Relaxed structures: PdAl2

The outermost plane of Al on both faces of a (110) film of PdAl2 was replaced by Si, Ga or Cd. The film has 21 atoms in its cell. They relaxed, at the in-plane lattice that an earlier step gave it.

A (110) film of PdAl2, about 15 Å thick, relaxed in PBEsol (our DFT code):
21
Lattice="4.1635 0 0 0 5.8881 0 0 0 25.4928" pbc="T T F"
Pd 2.082 2.944 6.546
Al 0 1.53 6.603
Al 0 4.358 6.603
Pd 0 0 8.567
Al 2.082 1.484 8.597
Al 2.082 4.404 8.597
Al 0 1.457 10.657
Pd 2.082 2.944 10.686
Al 0 4.431 10.657
Pd 0 0 12.746
Al 2.082 1.454 12.746
Al 2.082 4.434 12.746
Al 0 1.457 14.836
Pd 2.082 2.944 14.806
Al 0 4.431 14.836
Pd 0 0 16.926
Al 2.082 1.484 16.895
Al 2.082 4.404 16.895
Al 0 1.53 18.89
Pd 2.082 2.944 18.947
Al 0 4.358 18.89

A (110) film of PdAl2, about 15 Å thick, relaxed in r2SCAN (VASP):
21
Lattice="4.1635 0 0 0 5.8881 0 0 0 25.4928" pbc="T T F"
Pd 2.082 2.944 6.517
Al 0 1.532 6.596
Al 0 4.357 6.596
Pd 0 0 8.554
Al 2.082 1.489 8.581
Al 2.082 4.399 8.581
Al 0 1.454 10.649
Al 0 4.434 10.649
Pd 2.082 2.944 10.681
Pd 0 0 12.746
Al 2.082 1.455 12.746
Al 2.082 4.433 12.746
Al 0 1.454 14.844
Pd 2.082 2.944 14.812
Al 0 4.434 14.844
Pd 0 0 16.939
Al 2.082 1.489 16.912
Al 2.082 4.399 16.912
Al 0 1.532 18.897
Al 0 4.357 18.897
Pd 2.082 2.944 18.976

A (110) film of PdAl2, about 15 Å thick, with Si for the outermost Al, relaxed in PBEsol (our DFT code):
21
Lattice="4.1635 0 0 0 5.8881 0 0 0 25.4008" pbc="T T F"
Pd 2.082 2.944 6.555
Si 0 1.698 6.701
Si 0 4.19 6.701
Pd 0 0 8.42
Al 2.082 1.477 8.579
Al 2.082 4.411 8.579
Al 0 1.457 10.596
Pd 2.082 2.944 10.637
Al 0 4.431 10.596
Pd 0 0 12.7
Al 2.082 1.471 12.7
Al 2.082 4.417 12.7
Al 0 1.457 14.805
Pd 2.082 2.944 14.764
Al 0 4.431 14.805
Al 2.082 1.477 16.822
Al 2.082 4.411 16.822
Pd 0 0 16.981
Si 0 1.698 18.7
Si 0 4.19 18.7
Pd 2.082 2.944 18.845

A (110) film of PdAl2, about 15 Å thick, with Si for the outermost Al, relaxed in r2SCAN (VASP):
21
Lattice="4.1635 0 0 0 5.8881 0 0 0 25.4008" pbc="T T F"
Pd 2.082 2.944 6.531
Si 0 1.7 6.682
Si 0 4.188 6.682
Pd 0 0 8.41
Al 2.082 1.48 8.559
Al 2.082 4.408 8.559
Al 0 1.455 10.588
Pd 2.082 2.944 10.626
Al 0 4.433 10.588
Pd 0 0 12.7
Al 2.082 1.478 12.7
Al 2.082 4.41 12.7
Al 0 1.455 14.813
Pd 2.082 2.944 14.775
Al 0 4.433 14.813
Al 2.082 1.48 16.842
Al 2.082 4.408 16.842
Pd 0 0 16.991
Si 0 1.7 18.719
Si 0 4.188 18.719
Pd 2.082 2.944 18.87

A (110) film of PdAl2, about 15 Å thick, with Ga for the outermost Al, relaxed in PBEsol (our DFT code):
21
Lattice="4.1635 0 0 0 5.8881 0 0 0 25.4008" pbc="T T F"
Ga 0 1.524 6.526
Pd 2.082 2.944 6.484
Ga 0 4.364 6.526
Pd 0 0 8.543
Al 2.082 1.489 8.536
Al 2.082 4.399 8.536
Al 0 1.459 10.613
Pd 2.082 2.944 10.628
Al 0 4.429 10.613
Pd 0 0 12.7
Al 2.082 1.462 12.7
Al 2.082 4.426 12.7
Al 0 1.459 14.788
Pd 2.082 2.944 14.773
Al 0 4.429 14.788
Pd 0 0 16.858
Al 2.082 1.489 16.865
Al 2.082 4.399 16.865
Ga 0 1.524 18.875
Pd 2.082 2.944 18.917
Ga 0 4.364 18.875

A (110) film of PdAl2, about 15 Å thick, with Ga for the outermost Al, relaxed in r2SCAN (VASP):
21
Lattice="4.1635 0 0 0 5.8881 0 0 0 25.4008" pbc="T T F"
Ga 0 1.517 6.501
Pd 2.082 2.944 6.453
Ga 0 4.372 6.501
Pd 0 0 8.531
Al 2.082 1.495 8.517
Al 2.082 4.393 8.517
Al 0 1.457 10.606
Pd 2.082 2.944 10.618
Al 0 4.431 10.606
Pd 0 0 12.7
Al 2.082 1.467 12.7
Al 2.082 4.421 12.7
Al 0 1.457 14.795
Pd 2.082 2.944 14.783
Al 0 4.431 14.795
Pd 0 0 16.87
Al 2.082 1.495 16.883
Al 2.082 4.393 16.883
Ga 0 1.517 18.9
Pd 2.082 2.944 18.948
Ga 0 4.372 18.9

A (110) film of PdAl2, about 15 Å thick, with Cd for the outermost Al, relaxed in PBEsol (our DFT code):
21
Lattice="4.1635 0 0 0 5.8881 0 0 0 25.4008" pbc="T T F"
Cd 0 1.397 6.132
Cd 0 4.491 6.132
Pd 2.082 2.944 6.61
Pd 0 0 8.537
Al 2.082 1.476 8.578
Al 2.082 4.412 8.578
Al 0 1.464 10.613
Pd 2.082 2.944 10.634
Al 0 4.424 10.613
Pd 0 0 12.7
Al 2.082 1.468 12.7
Al 2.082 4.421 12.7
Al 0 1.464 14.788
Pd 2.082 2.944 14.767
Al 0 4.424 14.788
Al 2.082 1.476 16.823
Al 2.082 4.412 16.823
Pd 0 0 16.864
Pd 2.082 2.944 18.791
Cd 0 1.397 19.269
Cd 0 4.491 19.269

A (110) film of PdAl2, about 15 Å thick, with Cd for the outermost Al, relaxed in r2SCAN (VASP):
21
Lattice="4.1635 0 0 0 5.8881 0 0 0 25.4008" pbc="T T F"
Cd 0 1.393 6.037
Cd 0 4.495 6.037
Pd 2.082 2.944 6.616
Pd 0 0 8.505
Al 2.082 1.476 8.585
Al 2.082 4.412 8.585
Al 0 1.458 10.601
Pd 2.082 2.944 10.635
Al 0 4.43 10.601
Pd 0 0 12.7
Al 2.082 1.467 12.7
Al 2.082 4.421 12.7
Al 0 1.458 14.799
Pd 2.082 2.944 14.765
Al 0 4.43 14.799
Al 2.082 1.476 16.816
Al 2.082 4.412 16.816
Pd 0 0 16.896
Pd 2.082 2.944 18.785
Cd 0 1.393 19.364
Cd 0 4.495 19.364
